Relaxed structures: HfTiO4

In HfTiO4, one Ti atom in 5 was replaced by V, Ta or Bi. All runs used one cell of 30 atoms, in which the atoms and the lattice relaxed.

V substituting for Ti in HfTiO4 (I-4m2), 1 in 5, spin-polarized, relaxed in PBE (VASP):
{"group": "I-4", "cell": {"a": 8.751, "c": 10.084}, "sites": [["Hf", "2c", 0, 0.5, 0.25], ["Hf", "8g", 0.1001, 0.7994, 0.7509], ["O", "4e", 0, 0, 0.1886], ["O", "4f", 0, 0.5, 0.0378], ["O", "8g", 0.0959, 0.2974, 0.3025], ["O", "8g", 0.0993, 0.8, 0.5392], ["O", "8g", 0.1003, 0.7994, 0.9644], ["O", "8g", 0.1016, 0.2979, 0.6978], ["Ti", "8g", 0.1017, 0.3002, 0.4993], ["V", "2a", 0, 0, 0]]}

Ta substituting for Ti in HfTiO4 (I-4m2), 1 in 5, spin-polarized, relaxed in PBE (VASP):
{"group": "I-4", "cell": {"a": 8.802, "c": 10.171}, "sites": [["Hf", "2c", 0, 0.5, 0.25], ["Hf", "8g", 0.1022, 0.7975, 0.7468], ["O", "4e", 0, 0, 0.201], ["O", "4f", 0, 0.5, 0.0383], ["O", "8g", 0.0982, 0.8019, 0.9586], ["O", "8g", 0.0993, 0.3004, 0.6966], ["O", "8g", 0.1002, 0.3007, 0.3037], ["O", "8g", 0.1007, 0.7995, 0.5375], ["Ta", "2a", 0, 0, 0], ["Ti", "8g", 0.0926, 0.2997, 0.4999]]}

Bi substituting for Ti in HfTiO4 (I-4m2), 1 in 5, spin-polarized, relaxed in PBE (VASP):
{"group": "I-4", "cell": {"a": 8.835, "c": 10.397}, "sites": [["Bi", "2a", 0, 0, 0], ["Hf", "2c", 0, 0.5, 0.25], ["Hf", "8g", 0.1062, 0.7963, 0.743], ["O", "4e", 0, 0, 0.2166], ["O", "4f", 0, 0.5, 0.0383], ["O", "8g", 0.0935, 0.3016, 0.6981], ["O", "8g", 0.1003, 0.8002, 0.5376], ["O", "8g", 0.1049, 0.3068, 0.3096], ["O", "8g", 0.1118, 0.7867, 0.9474], ["Ti", "8g", 0.0912, 0.3011, 0.5031]]}
